Crystal record: AlB5N4As2 (P3m1)

This crystal was derived from AlB5N4P2 (P3m1; itself made from BN by substitution) by replacing P by As.

How was it computed?
Structure relaxed by r2SCAN+rVV10 in our DFT code. Relaxed separately: rVV10 (our DFT code).

Computing times, on virtual CPUs of a shared Intel Xeon (Granite Rapids) server
Method | k-points | One run
r2SCAN+rVV10 (our DFT code) | 13×13×2 | 1.9 min on 1 CPU
r2SCAN+rVV10 (VASP) | 13×13×2 | not given
rVV10 (our DFT code) | 13×13×2 | 64 s on 1 CPU
r2SCAN (VASP) | 13×13×2 | not given
One run is the wall time to compute the 12-atom cell from scratch, at fixed geometry with those k-points, plus any analysis of its bands, orbitals and charges, which differs between methods.

An atom moved by 1.3 Å as the cell relaxed, so its bonds may not be those that it was built with. A machine-learned potential finds that this structure, once disturbed, distorts and gains at least 611 meV per atom. The density of states is a broadened average over interpolated bands, and can be 20% or more from the value at the Fermi level itself.

Where are the atoms?
The crystal is trigonal (P3m1). Its primitive cell in fractional coordinates:
a, b, c = 2.699, 2.699, 20.85 Å; α, β, γ = 90°, 90°, 120°
B 0 0 0.1718
B 0 0 0.0864
B 0 0 0.6457
B 0 0 0.4019
B 0 0 0.9315
N 0.6667 0.3333 0.0764
N 0.6667 0.3333 0.4019
N 0.6667 0.3333 0.7916
N 0.3333 0.6667 0.9329
Al 0 0 0.752
As 0.3333 0.6667 0.2359
As 0.3333 0.6667 0.5721

What is known of its stability?
In r2SCAN+rVV10 it is unstable against its elements.

What does the calculation predict?
Formation energy (eV/atom): r2SCAN+rVV10 gives 0.060, rVV10 gives 0.104
Volume per atom (Å³): r2SCAN+rVV10 gives 10.96, rVV10 gives 11.30
Density of states within 0.4 eV of E_F (states/eV per atom): r2SCAN+rVV10 gives 0.26, rVV10 gives 0.30

It has no band gap in r2SCAN+rVV10.